Computed properties of Ni6ZnSn (P-6m2)

The starting structure is a calculated one from the Alexandria database (agm003771826).

Method
VASP relaxed the cell in r2SCAN, with PBE PAW potentials (Ni, Zn, Sn_d), a 500 eV cutoff, Gaussian smearing of 0.1 eV. A copy was also relaxed with PBEsol (VASP) and the machine-learned potential MACE-MPA-0.

Computing times, on virtual CPUs of a shared Intel Xeon server
Method | k-points | One run
r2SCAN (VASP) | 9×9×10 | not given
PBEsol (VASP) | 9×9×10 | not given
v2-sregTM (VASP) | 9×9×10 | not given
MACE-MPA-0 | n/a | under 1 s on 1 CPU
PBEsol+DMFT (w2dynamics) | 12×12×12 | 16 min on 8 CPUs
One run is the wall time to compute the 8-atom cell from scratch, at fixed geometry with those k-points, plus any analysis of its bands, orbitals and charges, which differs between methods. DMFT's k-points and times are for primitive cells, which can have fewer atoms, and one run covers its bands and all the iterations of its loop.

r2SCAN tends to overstate a metal's moments. The density of states is a broadened average over interpolated bands, and can be 20% or more from the value at the Fermi level itself. The spins were started parallel, and another order may lie lower.

Structure
The crystal is hexagonal (P-6m2). Its primitive cell in JSON:
{"lattice_angstrom": [[5.1547, 0.0, 0.0], [-2.5774, 4.4641, 0.0], [0.0, 0.0, 4.1305]], "species": ["Ni", "Ni", "Ni", "Ni", "Ni", "Ni", "Zn", "Sn"], "fractional": [[0.5089, 0.4911, 0.0], [0.9823, 0.4911, 0.0], [0.5089, 0.0177, 0.0], [0.8308, 0.1692, 0.5], [0.3383, 0.1692, 0.5], [0.8308, 0.6617, 0.5], [0.0, 0.0, 0.0], [0.3333, 0.6667, 0.5]]}

Stability
At 0 K, MACE-MPA-0 finds no imaginary vibration in a supercell of 64 atoms.

Properties
Property | Method and value
Formation energy (eV/atom) | r2SCAN gives −0.105, PBEsol gives −0.163, MACE-MPA-0 gives −0.139
Spin moment per atom (μB) | r2SCAN gives 0.21, PBEsol gives 0.12
Volume per atom (Å³) | r2SCAN gives 11.88, PBEsol gives 11.73, MACE-MPA-0 gives 12.23
Bulk modulus (GPa) | MACE-MPA-0 gives 165
Density of states at E_F (states/eV per atom) | r2SCAN gives 0.88, PBEsol gives 1.13

It has no band gap in r2SCAN, and the states at the Fermi level are mainly Ni d. Dynamical mean-field theory (PBEsol+DMFT in w2dynamics; U = 8.5 eV and J = 0.93 eV on Ni d) describes the paramagnet at 600 K. Such results depend on U and J. The paramagnet is a Fermi liquid. It has a mass enhancement of 1.8 and no large unscreened d moment.